Computed properties of BaCuGe (P63/mmc)

This crystal was modelled from BaAuGe (P63/mmc) by replacing Au by Cu.

Method
r2SCAN: meta-GGA DFT (our DFT code), gave the structure
PBEsol: plane-wave DFT (our DFT code), relaxed for itself

Computing times, on virtual CPUs of a shared AMD EPYC server
Method | k-points | One run
r2SCAN (our DFT code) | 10×10×4 | 42 s on 1 CPU
PBEsol (our DFT code) | 10×10×4 | 29 s on 1 CPU
r2SCAN+rVV10 (VASP) | 10×10×4 | not given
OFR2 (VASP) | 10×10×4 | not given
HSE06 (our DFT code) | 8×8×3 | 39 s on 4 CPUs
One run is the wall time to compute the 6-atom cell from scratch, at fixed geometry with those k-points, plus any analysis of its bands, orbitals and charges, which differs between methods.

The plasma energy is the unscreened one, from the bands' slopes on the Fermi surface, which was sampled on a fine grid of its own, and not on the k-mesh. It is not the plasmon's energy, which is shifted by transitions between bands. Among metals that have been measured, Drude fits to optical data mostly come within 10% of such values for simple and noble metals. They are up to about 40% lower for transition metals and their compounds, and lower still for strongly correlated ones. The mean over directions is a root mean square, and can be far from the value in any one direction: here the values in the basal plane and along c differ by a factor of up to 2.6. The resistivity is only the part that phonons cause in a perfect, ordered crystal, by the Boltzmann equation with harmonic phonons and no thermal expansion. In tests, half of 74 compounds measured 1.1 to 2 times r2SCAN's value, or 1.2 to 2.1 times PBEsol's, in part from their defects. A quarter measured more, carbides often several times as much, and a few about a third less than was computed. The mean over directions is the inverse of the mean conductivity, and is near a polycrystal's value.

Structure
data_BaCuGe
_symmetry_space_group_name_H-M 'P63/mmc'
_symmetry_Int_Tables_number 194
_cell_length_a 4.261
_cell_length_b 4.261
_cell_length_c 9.928
_cell_angle_alpha 90
_cell_angle_beta 90
_cell_angle_gamma 120
loop_
_atom_site_label
_atom_site_fract_x
_atom_site_fract_y
_atom_site_fract_z
Ge1 0.6667 0.3333 0.25
Ba1 0 0 0
Cu1 0.3333 0.6667 0.25

Stability
At 0 K, r2SCAN finds no imaginary vibration in a supercell of 192 atoms.

Properties
Method | Formation energy (eV/atom) | Volume per atom (Å³) | Resistivity from phonons at 300 K (mean over directions), in μΩ cm | Drude plasma energy (mean over directions), in eV
r2SCAN | −0.413 | 26.01 | 30.6 | 4.38
PBEsol | −0.366 | 25.00 | 35.1 | 4.40

It has no band gap in r2SCAN. It has none in HSE06 either.